Relaxed structures: NiMoO4

In NiMoO4, one Ni atom in 4 was replaced by Hf or Ta. All runs used one cell of 24 atoms, in which the atoms and the lattice relaxed.

NiMoO4 (P2/c), spin-polarized, not the ground state, relaxed in r2SCANh:
{"group": "P2/c", "cell": {"a": 4.58, "b": 5.668, "c": 4.844, "beta": 90.9}, "sites": [["Mo", "2f", 0.5, 0.3129, 0.25], ["Ni", "2e", 0, 0.1609, 0.75], ["O", "4g", 0.2425, 0.1218, 0.406], ["O", "4g", 0.2794, 0.392, 0.9343]]}

Hf substituting for Ni in NiMoO4 (P2/c), 1 in 4, spin-polarized, not the ground state, relaxed in r2SCAN:
24
Lattice="-4.6828 0 -5.0082 4.6551 0 -4.8623 4.669 -5.6533 0.0729" pbc="T T T"
Ni -0.027 -0.902 -8.698
Mo 2.31 -3.868 -8.6
O 5.748 -5.02 -7.804
O 1.301 -2.216 -7.679
O 3.374 -3.427 -7.046
O -1.111 -0.658 -6.973
Hf 4.652 -4.638 -6.096
Mo 2.274 -1.795 -6.141
O -3.555 -0.708 -5.497
O 1.077 -0.658 -5.365
O 1.307 -3.45 -5.244
O 5.929 -3.427 -5.146
O -1.336 -2.216 -4.659
O 3.349 -2.241 -4.589
O 3.555 -5.02 -4.389
O 8.213 -4.978 -4.336
Mo 2.324 -3.787 -3.665
Ni -0.008 -0.902 -3.64
O 5.773 -4.978 -2.848
O 1.299 -2.241 -2.741
O 3.341 -3.45 -2.086
O -1.135 -0.708 -1.979
Ni 4.666 -4.759 -1.161
Mo 2.374 -1.795 -1.189

Hf substituting for Ni in NiMoO4 (P2/c), 1 in 4, spin-polarized, not the ground state, relaxed in PBEsol:
24
Lattice="-4.6275 0 -4.9851 4.6149 0 -4.8538 4.6212 -5.6232 0.0657" pbc="T T T"
Ni 0.002 -0.883 -8.682
Mo 2.3 -3.82 -8.576
O 5.721 -4.967 -7.792
O 1.291 -2.182 -7.691
O 3.352 -3.42 -7.005
O -1.082 -0.682 -6.976
Hf 4.613 -4.679 -6.084
Mo 2.264 -1.814 -6.122
O -3.519 -0.716 -5.467
O 1.293 -3.457 -5.255
O 1.066 -0.682 -5.323
O 5.875 -3.42 -5.163
O -1.307 -2.182 -4.607
O 3.345 -2.204 -4.54
O 3.505 -4.967 -4.375
O 8.131 -4.921 -4.351
Mo 2.306 -3.724 -3.657
Ni -0.017 -0.883 -3.617
O 5.723 -4.921 -2.832
O 1.267 -2.204 -2.774
O 3.319 -3.457 -2.058
O -1.111 -0.716 -1.978
Ni 4.62 -4.763 -1.164
Mo 2.348 -1.814 -1.191

Hf substituting for Ni in NiMoO4 (P2/c), 1 in 4, spin-polarized, not the ground state, relaxed in r2SCAN+rVV10:
24
Lattice="-4.6627 0 -4.9921 4.6402 0 -4.8514 4.6515 -5.6315 0.0703" pbc="T T T"
Ni -0.022 -0.905 -8.676
Mo 2.306 -3.857 -8.578
O 5.733 -5.011 -7.783
O 1.29 -2.207 -7.663
O 3.367 -3.404 -7.032
O -1.104 -0.649 -6.961
Hf 4.637 -4.615 -6.082
Mo 2.266 -1.786 -6.127
O -3.54 -0.698 -5.479
O 1.075 -0.649 -5.343
O 1.299 -3.435 -5.234
O 5.908 -3.404 -5.132
O -1.318 -2.207 -4.641
O 3.346 -2.238 -4.577
O 3.541 -5.011 -4.38
O 8.187 -4.963 -4.332
Mo 2.317 -3.775 -3.656
Ni -0.006 -0.905 -3.628
O 5.75 -4.963 -2.84
O 1.288 -2.238 -2.735
O 3.335 -3.435 -2.078
O -1.128 -0.698 -1.974
Ni 4.649 -4.741 -1.16
Mo 2.369 -1.786 -1.185

Ta substituting for Ni in NiMoO4 (P2/c), 1 in 4, spin-polarized, not the ground state, relaxed in r2SCAN (doubtful):
24
Lattice="-4.6176 0 -4.9895 4.6372 0 -4.8879 4.6274 -5.6646 0.0508" pbc="T T T"
Ni 0.03 -0.893 -8.689
Mo 2.331 -3.863 -8.617
O 5.701 -5.015 -7.751
O 1.348 -2.241 -7.703
O 3.441 -3.5 -7.004
O -1.062 -0.639 -6.958
Mo 2.312 -1.807 -6.151
Ta 4.64 -4.726 -6.123
O -3.506 -0.696 -5.467
O 1.087 -0.639 -5.389
O 5.838 -3.5 -5.241
O 1.311 -3.448 -5.249
O -1.323 -2.241 -4.644
O 3.356 -2.209 -4.596
O 3.578 -5.015 -4.495
O 8.158 -4.984 -4.376
Mo 2.321 -3.743 -3.679
Ni -0.005 -0.893 -3.658
O 5.739 -4.984 -2.88
O 1.286 -2.209 -2.761
O 3.331 -3.448 -2.108
O -1.107 -0.696 -1.992
Ni 4.63 -4.781 -1.184
Mo 2.33 -1.807 -1.207

Ta substituting for Ni in NiMoO4 (P2/c), 1 in 4, spin-polarized, not the ground state, relaxed in PBEsol:
24
Lattice="-4.5717 0 -4.986 4.5754 0 -4.87 4.5735 -5.6096 0.058" pbc="T T T"
Ni 0.024 -0.855 -8.674
Mo 2.29 -3.778 -8.595
O 5.654 -4.898 -7.747
O 1.281 -2.156 -7.742
O 3.393 -3.49 -6.961
O -1.067 -0.676 -6.954
Mo 2.278 -1.87 -6.156
Ta 4.576 -4.784 -6.102
O -3.484 -0.739 -5.452
O 1.072 -0.676 -5.366
O 1.27 -3.458 -5.288
O 5.759 -3.49 -5.243
O -1.276 -2.156 -4.578
O 3.498 -4.898 -4.457
O 3.329 -2.147 -4.516
O 8.048 -4.895 -4.379
Mo 2.288 -3.608 -3.667
Ni -0.02 -0.855 -3.646
O 5.675 -4.895 -2.839
O 1.247 -2.147 -2.818
O 3.306 -3.458 -2.046
O -1.087 -0.739 -1.998
Ni 4.574 -4.777 -1.174
Mo 2.298 -1.87 -1.178

Ta substituting for Ni in NiMoO4 (P2/c), 1 in 4, spin-polarized, not the ground state, relaxed in r2SCAN+rVV10 (doubtful):
24
Lattice="-4.5853 0 -4.964 4.6271 0 -4.8836 4.6062 -5.6582 0.0402" pbc="T T T"
Ni 0.044 -0.892 -8.666
Mo 2.34 -3.861 -8.597
O 5.707 -5.03 -7.722
O 1.351 -2.242 -7.681
O 3.441 -3.489 -6.986
O -1.054 -0.641 -6.945
Ta 4.632 -4.732 -6.115
Mo 2.33 -1.796 -6.144
O -3.481 -0.677 -5.436
O 1.106 -0.641 -5.365
O 5.823 -3.489 -5.244
O 1.307 -3.447 -5.222
O -1.298 -2.242 -4.628
O 3.369 -2.208 -4.595
O 3.558 -5.03 -4.507
O 8.136 -4.979 -4.385
Mo 2.319 -3.736 -3.673
Ni 0.008 -0.892 -3.643
O 5.715 -4.979 -2.88
O 1.268 -2.208 -2.751
O 3.33 -3.447 -2.123
O -1.093 -0.677 -1.99
Ni 4.611 -4.77 -1.191
Mo 2.308 -1.796 -1.202
